Cubic BaSrCoMoO6 from first principles

BaSrCoMoO6 was modelled from Ba2NiMoO6 (Fm-3m) by replacing 50% of the Ba by Sr in an ordered pattern, then replacing Ni by Co.

Method
We optimised the atoms and lattice with plane-wave PBEsol in VASP, keeping the symmetry. For comparison we relaxed it with the machine-learned potential PET-OMat-S.

Computing times, on virtual CPUs of a shared Intel Xeon server
Method | k-points | One run
PBEsol (VASP) | 7×7×7 | 2.5 min on 2 CPUs
r2SCAN (VASP) | 7×7×7 | 15 min on 2 CPUs
HSE03 (VASP) | 4×4×4 | 20 min on 16 CPUs
PET-OMat-S | n/a | under 1 s on 1 CPU
One run is the wall time to compute the 10-atom cell from scratch, at fixed geometry with those k-points, plus any analysis of its bands, orbitals and charges, which differs between methods.

Bulk BaSrCoMoO6 was computed with parallel spins. At its relaxed geometry under PBEsol, one antiparallel start ends about 90 meV per magnetic atom higher, and no other order was tried.

Structure
The crystal is cubic (F-43m). Its primitive cell in JSON:
{"lattice_angstrom": [[0.0, 3.9549, 3.9549], [3.9549, 0.0, 3.9549], [3.9549, 3.9549, 0.0]], "species": ["O", "O", "O", "O", "O", "O", "Co", "Mo", "Sr", "Ba"], "fractional": [[0.7435, 0.2565, 0.2565], [0.2565, 0.7435, 0.2565], [0.2565, 0.7435, 0.7435], [0.7435, 0.2565, 0.7435], [0.2565, 0.2565, 0.7435], [0.7435, 0.7435, 0.2565], [0.0, 0.0, 0.0], [0.5, 0.5, 0.5], [0.25, 0.25, 0.25], [0.75, 0.75, 0.75]]}

Properties
Formation energy (eV/atom): PBEsol gives −2.336
Spin moment per atom (μB): PBEsol gives 0.30
Volume per atom (Å³): PBEsol gives 12.37, PET-OMat-S gives 13.21
Bulk modulus (GPa): PET-OMat-S gives 126

It has no band gap in PBEsol, and the states at the Fermi level are mainly Co d.

Stability
At 0 K, PET-OMat-S finds it unstable, with imaginary vibration at the zone centre (down to 43i cm⁻¹).